Relaxed structures: Pb3SeTe2

In Pb3SeTe2, every Pb atom was replaced by Cd or Sn. Each began in the structure of Pb3SeTe2, and the atoms and the lattice relaxed within its symmetry.

Pb3SeTe2 (P-3m1), relaxed in revTPSS (VASP):
{"group": "P-3m1", "cell": {"a": 4.506, "c": 11.03}, "sites": [["Pb", "1b", 0, 0, 0.5], ["Pb", "2d", "1/3", "2/3", 0.8483], ["Se", "1a", 0, 0, 0], ["Te", "2d", "1/3", "2/3", 0.3261]]}

Pb3SeTe2 (P-3m1), relaxed in LDA (SIESTA):
{"group": "P-3m1", "cell": {"a": 4.456, "c": 10.901}, "sites": [["Pb", "1b", 0, 0, 0.5], ["Pb", "2d", "1/3", "2/3", 0.8473], ["Se", "1a", 0, 0, 0], ["Te", "2d", "1/3", "2/3", 0.3265]]}

Cd3SeTe2 (P-3m1), unstable to distortion according to a learned potential, relaxed in revTPSS (VASP):
{"group": "P-3m1", "cell": {"a": 4.167, "c": 10.375}, "sites": [["Cd", "1b", 0, 0, 0.5], ["Cd", "2d", "1/3", "2/3", 0.848], ["Se", "1a", 0, 0, 0], ["Te", "2d", "1/3", "2/3", 0.3271]]}

Sn3SeTe2 (P-3m1), relaxed in revTPSS (VASP):
{"group": "P-3m1", "cell": {"a": 4.397, "c": 10.72}, "sites": [["Se", "1a", 0, 0, 0], ["Sn", "1b", 0, 0, 0.5], ["Sn", "2d", "1/3", "2/3", 0.8493], ["Te", "2d", "1/3", "2/3", 0.3254]]}

Sn3SeTe2 (P-3m1), relaxed in LDA (SIESTA):
{"group": "P-3m1", "cell": {"a": 4.365, "c": 10.654}, "sites": [["Se", "1a", 0, 0, 0], ["Sn", "1b", 0, 0, 0.5], ["Sn", "2d", "1/3", "2/3", 0.8476], ["Te", "2d", "1/3", "2/3", 0.3262]]}

Sn3SeTe2 (P-3m1), held on the lattice of Pb3SeTe2, relaxed in revTPSS (VASP):
{"group": "P-3m1", "cell": {"a": 4.506, "c": 11.031}, "sites": [["Se", "1a", 0, 0, 0], ["Sn", "1b", 0, 0, 0.5], ["Sn", "2d", "1/3", "2/3", 0.8483], ["Te", "2d", "1/3", "2/3", 0.3259]]}
